Computed properties of LaScIn2O6 (R-3)

LaScIn2O6 was derived from LaAlB2O6 (R-3) by replacing B by In, then replacing Al by Sc.

Structure relaxed by r2SCAN in our DFT code. Also run on that structure: G0W0@r2SCAN (VASP). Relaxed separately: PBEsol (our DFT code) and the machine-learned potential SevenNet-l3i5.

Computing times, on virtual CPUs of a shared AMD EPYC server
Method | k-points | One run
r2SCAN (our DFT code) | 6×6×6 | 55 s on 1 CPU
PBEsol (our DFT code) | 6×6×6 | 22 s on 1 CPU
r2SCAN+rVV10 (VASP) | 6×6×6 | not given
DSH (VASP) | 3×3×3 | not given
HSE06 (our DFT code) | 3×3×3 | 37 s on 1 CPU
G0W0@r2SCAN (VASP) | 3×3×3 | not given
SevenNet-l3i5 | n/a | under 1 s on 1 CPU
One run is the wall time to compute the 10-atom cell from scratch, at fixed geometry with those k-points, plus any analysis of its bands, orbitals and charges, which differs between methods. One run of DSH (VASP) leaves out the run for its permittivity. Semilocal runs correct the energies, forces and stresses of HSE06 (our DFT code) for a coarse k-mesh, and a single run's time leaves them out.

The G0W0@r2SCAN k-mesh misses a band edge, which was reached by a step of 0.11 eV along the r2SCAN bands.

Property | r2SCAN | G0W0@r2SCAN | PBEsol | SevenNet-l3i5
Band gap (eV) | 3.41 | 4.53 | 2.85 | n/a
Formation energy (eV/atom) | −2.727 | n/a | −2.517 | −2.481
Volume per atom (Å³) | 15.15 | n/a | 14.95 | 15.48
Mean static permittivity | 15.3 | n/a | 16.3 | n/a
Bulk modulus (GPa) | n/a | n/a | 126 | 114
Harmonic-mean electron mass (m_e) | 0.415 | n/a | 0.401 | n/a
Mean electronic permittivity | 3.88 | n/a | 4.26 | n/a
Shear modulus (GPa) | n/a | n/a | 55 | 51
Debye temperature from elasticity (K) | n/a | n/a | 421 | 406
Highest TO phonon at Γ (cm⁻¹) | 591 | n/a | 581 | 554

In r2SCAN the valence edge is mainly O p. The hybrid DSH in the program VASP disagrees on the band gap, giving 5.72 eV.

At 0 K, r2SCAN finds no imaginary vibration at the zone centre.

Trigonal, R-3 (No. 148, hexagonal axes), with a = 5.529 Å, c = 17.162 Å
In 6c (0, 0, 0.1899)
O 18f (0.3648, 0.0111, 0.2320)
Sc 3b (0, 0, 1/2)
La 3a (0, 0, 0)

La has 6 O at 2.45 Å; Sc has 6 O at 2.14 Å; In has 6 O at 2.11 to 2.30 Å.